Magnetic moments of Li3V6O13 (C2/m)

The starting structure is Materials Project mp-31372.

VASP relaxed the atoms and the lattice in PBE+U, with PBE PAW potentials (Li_sv, O, V_pv), a 520 eV cutoff, Gaussian smearing of 0.05 eV, U = 3.25 eV on V d and 6×6×2 k-points along the computed cell's own vectors. r2SCAN was run once at that geometry, with no U, from the same starting spins. The spins are collinear and spin–orbit coupling is left out, so no moment has an orbital part. An atom's moment is the part within a sphere round it, so the atoms' moments needn't add up to the cell's. In a test, such moments on V to Ni lay typically 0.2 to 0.4 μB from measured ordered moments. In a test, a search of spin orders like the one below ended with antiparallel spins for three in four known antiferromagnets, and with parallel ones for seven in eight ferromagnets.

Computing times, on virtual CPUs of a shared server
Method | k-points | Work | Runs | Total CPU time
PBE+U (VASP) | 6×6×2 | 1 cell of 22 atoms, relaxed | 5 | 4.1 h
r2SCAN (VASP) | 6×6×2 | 1 cell of 22 atoms, fixed geometry | 1 | 75 min
A total includes any relaxation, mostly from another method's geometry, and further runs for band edges, spin states, other properties or references, whose cells and meshes can differ.

The PBE+U formation energy is against the pure elements, each relaxed by the same method but with no U on V. It includes the fitted corrections of Wang et al. (2021) that the Materials Project uses: −0.687 eV for each O and −1.700 eV for each V. In a test on known compounds, such values lay typically 0.05 eV per atom from measured enthalpies, and over 0.18 in one case of ten. It doesn't show whether the crystal is stable against other compounds.

The crystal is monoclinic, C2/m (No. 12), with a = 12.008 Å, b = 3.994 Å, c = 10.351 Å, β = 100.6°. These and the sites are of the conventional cell, and the computed one has 22 atoms.

Element | Site | Position | Spin moment in PBE+U (μB) | Spin moment in r2SCAN (μB)
Li | 2a | 0, 0, 0 | 0.00 | 0.00
Li | 4i | 0.0704, 0, 0.4151 | 0.00 | 0.00
O | 4i | 0.5693, 0, 0.4179 | 0.02 | 0.02
O | 4i | 0.6823, 0, 0.1988 | −0.12 | −0.15
O | 4i | 0.1753, 0, 0.0005 | −0.04 | −0.07
O | 4i | 0.1105, 0, 0.6081 | 0.00 | 0.01
O | 4i | 0.2407, 0, 0.4038 | −0.01 | 0.00
O | 2b | 0, 1/2, 0 | −0.15 | −0.15
O | 4i | 0.3808, 0, 0.1987 | −0.12 | −0.15
V | 4i | 0.2806, 0, 0.6364 | 1.12 | 1.11
V | 4i | 0.4025, 0, 0.3655 | 1.13 | 1.12
V | 4i | 0.3425, 0, 0.0018 | 1.46 | 1.48

Net spin moment of the 22-atom cell: PBE+U gives 7.00 μB, r2SCAN gives 7.00 μB
Formation energy: PBE+U gives −2.419 eV/atom
Volume: PBE+U gives 11.09 Å³ per atom

In PBE+U the state given has parallel spins, and a gap at the computed k-points. Its spins started with sizes of 3 μB on V. The crystal was first relaxed from a start with parallel spins, and two other patterns of signs were then tried at that geometry. The first state is the one given. The nearest other had antiparallel spins that don't cancel, with a net moment of 1.00 μB for this cell, and lay 15 meV per atom of V above it. An order that wasn't tried may lie lower. The relaxation kept the symmetry of the atoms and their starting spins. Any distortions of under 0.02 Å were then averaged out.